Computed properties of CaOsNiO6 (P312)

CaOsNiO6 was built from BaRuPtO6 (P312) by replacing Pt by Ni, then replacing Ba by Ca, then replacing Ru by Os.

Method
Structure relaxed by r2SCAN in our DFT code. Relaxed separately: PBEsol (our DFT code), the machine-learned potential MACE-MPA-0 and OFR2 (VASP).

Computing times, on virtual CPUs of a shared Intel Xeon server
Method | k-points | One run
r2SCAN (our DFT code) | 7×7×6 | 2 min on 1 CPU
PBEsol (our DFT code) | 7×7×6 | 87 s on 1 CPU
OFR2 (VASP) | 7×7×6 | not given
r2SCAN+rVV10 (our DFT code) | 7×7×6 | 86 s on 1 CPU
HSE06 (our DFT code) | 7×7×6 | 76 s on 8 CPUs
HSE12s (our DFT code) | 7×7×6 | 2.5 min on 8 CPUs
MACE-MPA-0 | n/a | under 1 s on 1 CPU
PBEsol+DMFT (w2dynamics) | 8×10×10 | not given
One run is the wall time to compute the 9-atom cell from scratch, at fixed geometry with those k-points, plus any analysis of its bands, orbitals and charges, which differs between methods. DMFT's k-points and times are for primitive cells, which can have fewer atoms, and one run covers its bands and all the iterations of its loop.

r2SCAN often misses the gap of magnetic compounds like this one. OFR2 is an orbital-free form of r2SCAN, made for metals, which takes the density's Laplacian in place of the kinetic energy density. Bulk CaOsNiO6 was computed with parallel spins. At its relaxed geometry under PBEsol, the lower of two antiparallel starts ends within 15 meV per magnetic atom, so the true order is left open. That test may not hold for r2SCAN, which finds much larger moments.

Structure
The crystal is trigonal (P312). Its primitive cell in extended XYZ format, in Å:
9
Lattice="5.1014 0 0 -2.5507 4.4179 0 0 0 4.9156" pbc="T T T"
O 1.901 0.075 1.417
O 4.085 1.609 1.417
O 1.665 2.734 1.417
O 3.436 2.734 3.498
O 3.2 0.075 3.498
O 1.016 1.609 3.498
Os 2.551 1.473 2.458
Ca 0 0 0
Ni 0 2.945 2.458

Ca has 6 O at 2.37 Å; Ni has 6 O at 1.98 Å; Os has 6 O at 1.86 Å.

Properties
Formation energy (eV/atom): r2SCAN gives −1.579, PBEsol gives −1.455
Spin moment per atom (μB): r2SCAN gives 0.22, PBEsol gives 0.22, OFR2 gives 0.22
Volume per atom (Å³): r2SCAN gives 12.31, PBEsol gives 12.02, MACE-MPA-0 gives 13.11, OFR2 gives 12.02
Highest TO phonon at Γ (cm⁻¹): r2SCAN gives 768, PBEsol gives 712, MACE-MPA-0 gives 772

It has no band gap in r2SCAN. Dynamical mean-field theory (PBEsol+DMFT in w2dynamics; U = 8.9 eV and J = 0.93 eV on Ni d; a static U of 8 eV on O p) describes the paramagnet at 600 K. Such results depend on U and J, and a gap is typically 0.6 eV off. The paramagnet is an insulator, whose states are 34% Ni d just below the gap and 5% just above. It has a gap of about 0.6 eV and unscreened d moments of up to 1.6 μB.

Stability
At 0 K, r2SCAN finds no imaginary vibration at the zone centre, though PBEsol finds it unstable against strain.